Tetragonal Ga4Al3As6Sb from first principles

The starting structure is that of GaAs (F-43m), with 3/7 of the Ga replaced by Al and 1/7 of the As replaced by Sb in one ordered arrangement.

VASP relaxed the cell in PBEsol, with PBE PAW potentials (Al, Ga_d, As, Sb), a 520 eV cutoff, Gaussian smearing of 0.02 eV. A copy was also relaxed with the machine-learned potential PET-OMat-S.

Computing times, on virtual CPUs of a shared server
Method | k-points | One run
PBEsol (VASP) | 6×6×6 | 1.9 min on 8 CPUs
r2SCAN (VASP) | 6×6×6 | 12 min on 16 CPUs
PET-OMat-S | n/a | under 1 s on 1 CPU
One run is the wall time to compute the 14-atom cell from scratch, at fixed geometry with those k-points, plus any analysis of its bands, orbitals and charges, which differs between methods.

{"space_group": "I-4m2 (No. 119)", "abc_angstrom": [4.064, 4.064, 40.131], "angles": [90, 90, 90], "sites": [["Al", "4e", 0, 0, 0.2091], ["Al", "2b", 0, 0, 0.5], ["Ga", "4e", 0, 0, 0.3608], ["Ga", "4e", 0, 0, 0.0697], ["As", "4f", 0, 0.5, 0.1742], ["As", "4f", 0.5, 0, 0.1045], ["As", "4f", 0, 0.5, 0.0348], ["Sb", "2d", 0.5, 0, 0.25]]}

Ga has 4 As at 2.46 to 2.47 Å.

At 0 K, local-orbital PBEsol+D3(BJ) in the program SIESTA finds no imaginary vibration at the zone centre.

Property | Method and value
Formation energy (eV/atom) | PBEsol gives −0.300, PET-OMat-S gives −0.334
Bulk modulus (GPa) | PET-OMat-S gives 59

Local-orbital revPBE+D3(BJ) in the program CP2K has no result, as its relaxation didn't settle in 14 steps.